Relaxed structures: V2FePt6

Films of V2FePt6 with (10-10) faces were cut to different thicknesses. Each has the bulk's composition, and bare surfaces. Indices refer to the conventional cell of the ordered crystal (P-62m). The in-plane lattice was held at the bulk's, and all atoms relaxed.

The (10-10) surface of V2FePt6 (P-62m), 6.4 Å film, spin-polarized, not the ground state, relaxed in r2SCAN:
9
Lattice="2.727 0 0 0 7.4192 0 0 0 17.6422" pbc="T T F"
Pt 1.363 2.274 6.471
V 0 0.04 6.791
Pt 0 4.796 6.81
Pt 0 1.553 8.821
Fe 1.363 3.786 8.821
Pt 1.363 6.409 8.821
Pt 0 4.796 10.833
V 0 0.04 10.852
Pt 1.363 2.274 11.171

The (10-10) surface of V2FePt6 (P-62m), 6.4 Å film, spin-polarized, not the ground state, relaxed in PBEsol:
9
Lattice="2.7112 0 0 0 7.3574 0 0 0 17.6422" pbc="T T F"
Pt 1.356 2.31 6.505
V 0 0.035 6.816
Pt 0 4.787 6.834
Pt 0 1.465 8.821
Fe 1.356 3.704 8.821
Pt 1.356 6.318 8.821
V 0 0.035 10.826
Pt 0 4.787 10.808
Pt 1.356 2.31 11.137

The (10-10) surface of V2FePt6 (P-62m), 12.7 Å film, spin-polarized, not the ground state, relaxed in r2SCAN:
18
Lattice="2.727 0 0 0 7.4192 0 0 0 24.0138" pbc="T T F"
Pt 1.363 2.32 6.438
Pt 0 4.835 6.741
V 0 0.079 6.76
Fe 1.363 3.745 8.704
Pt 1.363 6.392 8.8
Pt 0 1.504 8.866
Pt 0 4.788 10.717
V 0 7.389 10.922
Pt 1.363 2.334 11.166
Pt 1.363 6.044 12.848
V 0 3.679 13.091
Pt 0 1.079 13.297
Pt 0 5.213 15.148
Pt 1.363 2.682 15.214
Fe 1.363 0.036 15.31
Pt 0 1.126 17.273
V 0 3.789 17.254
Pt 1.363 6.029 17.575

The (10-10) surface of V2FePt6 (P-62m), 12.7 Å film, spin-polarized, not the ground state, relaxed in PBEsol (doubtful):
18
Lattice="2.7112 0 0 0 7.3574 0 0 0 24.0138" pbc="T T F"
Pt 1.356 2.3 6.494
V 0 0.057 6.823
Pt 0 4.821 6.81
Fe 1.356 3.703 8.744
Pt 1.356 6.343 8.831
Pt 0 1.481 8.862
Pt 0 4.749 10.721
V 0 7.337 10.936
Pt 1.356 2.318 11.166
Pt 1.356 5.997 12.848
V 0 3.659 13.077
Pt 0 1.07 13.293
Pt 1.356 2.664 15.183
Pt 0 5.159 15.151
Fe 1.356 0.024 15.269
Pt 0 1.142 17.204
V 0 3.735 17.191
Pt 1.356 5.979 17.519

The (10-10) surface of V2FePt6 (P-62m), 19.1 Å film, spin-polarized, not the ground state, relaxed in r2SCAN:
27
Lattice="2.727 0 0 0 7.4192 0 0 0 30.3853" pbc="T T F"
Pt 1.363 2.337 6.421
V 0 0.082 6.731
Pt 0 4.847 6.719
Fe 1.363 3.752 8.682
Pt 0 1.503 8.835
Pt 1.363 6.4 8.782
Pt 0 4.808 10.702
V 0 7.399 10.9
Pt 1.363 2.355 11.131
Pt 1.363 6.047 12.857
V 0 3.692 13.055
Pt 0 1.097 13.251
Pt 1.363 2.674 15.193
Pt 0 5.155 15.193
Fe 1.363 7.4 15.193
Pt 0 1.097 17.134
V 0 3.692 17.33
Pt 1.363 6.047 17.528
Pt 1.363 2.355 19.254
V 0 7.399 19.485
Pt 0 4.808 19.683
Pt 0 1.503 21.551
Pt 1.363 6.4 21.603
Fe 1.363 3.752 21.703
V 0 0.082 23.654
Pt 0 4.847 23.667
Pt 1.363 2.337 23.964

The (10-10) surface of V2FePt6 (P-62m), 19.1 Å film, spin-polarized, not the ground state, relaxed in PBEsol (doubtful):
27
Lattice="2.7112 0 0 0 7.3574 0 0 0 30.3853" pbc="T T F"
Pt 1.356 2.303 6.495
V 0 0.061 6.821
Pt 0 4.824 6.811
Fe 1.356 3.709 8.746
Pt 1.356 6.35 8.831
Pt 0 1.484 8.863
Pt 0 4.764 10.723
V 0 7.344 10.94
Pt 1.356 2.336 11.161
Pt 1.356 5.998 12.867
V 0 3.668 13.073
Pt 0 1.089 13.275
Pt 1.356 2.667 15.193
Pt 0 5.131 15.193
Fe 1.356 7.343 15.193
Pt 0 1.089 17.11
V 0 3.668 17.312
Pt 1.356 5.998 17.518
Pt 1.356 2.336 19.224
V 0 7.344 19.445
Pt 0 4.764 19.662
Pt 0 1.484 21.523
Fe 1.356 3.709 21.64
Pt 1.356 6.35 21.555
V 0 0.061 23.565
Pt 0 4.824 23.575
Pt 1.356 2.303 23.89
